HfZrTi6N8 (Amm2)

HfZrTi6N8 was built from ZrTi3N4 (Cmmm; itself made from TiN by substitution) by replacing 50% of the Zr by Hf in an ordered pattern.

Method
r2SCAN: meta-GGA DFT (VASP), gave the structure
PBE: plane-wave DFT (VASP), relaxed for itself
SevenNet-0: machine-learned potential, relaxed for itself

Computing times, on virtual CPUs of a shared server
Method | k-points | One run
r2SCAN (VASP) | 6×6×7 | not given
r2SCAN (GPAW) | 6×6×7 | 23 min on 8 CPUs
PBE (VASP) | 6×6×7 | not given
rSCAN (Quantum ESPRESSO) | 6×6×7 | not given
SevenNet-0 | n/a | 1.1 s on 1 CPU
One run is the wall time to compute the 16-atom cell from scratch, at fixed geometry with those k-points, plus any analysis of its bands, orbitals and charges, which differs between methods.

The density of states is a broadened average over interpolated bands, and can be 20% or more from the value at the Fermi level itself.

Structure
The crystal is orthorhombic (Amm2). Its primitive cell in POSCAR format:
HfZrTi6N8
1.0
3.07 -6.1322 0
3.07 6.1322 0
0 0 4.3311
N Ti Hf Zr
8 6 1 1
Direct
0.6236 0.3764 0.5
0.1267 0.8733 0.5
0.9958 0.4985 0
0.8733 0.1267 0.5
0.7602 0.7574 0
0.5015 0.0042 0
0.3764 0.6236 0.5
0.2426 0.2398 0
0.1221 0.8779 0
0.5003 0.9993 0.5
0.2357 0.2366 0.5
0.0007 0.4997 0.5
0.8786 0.1214 0
0.7634 0.7643 0.5
0.6261 0.3739 0
0.373 0.627 0

Properties
Property | r2SCAN | PBE | SevenNet-0
Formation energy (eV/atom) | −1.949 | −1.711 | −1.767
Volume per atom (Å³) | 10.19 | 10.27 | 10.28
Bulk modulus (GPa) | n/a | n/a | 273
Density of states within 0.4 eV of E_F (states/eV per atom) | 0.39 | 0.41 | n/a

It has no band gap in r2SCAN, and the states at the Fermi level are mainly Ti d. The tight-binding model GFN1-xTB disagrees on the volume per atom, giving 9.38 Å³.

Stability
At 0 K, SevenNet-0 finds no imaginary vibration in a supercell of 32 atoms.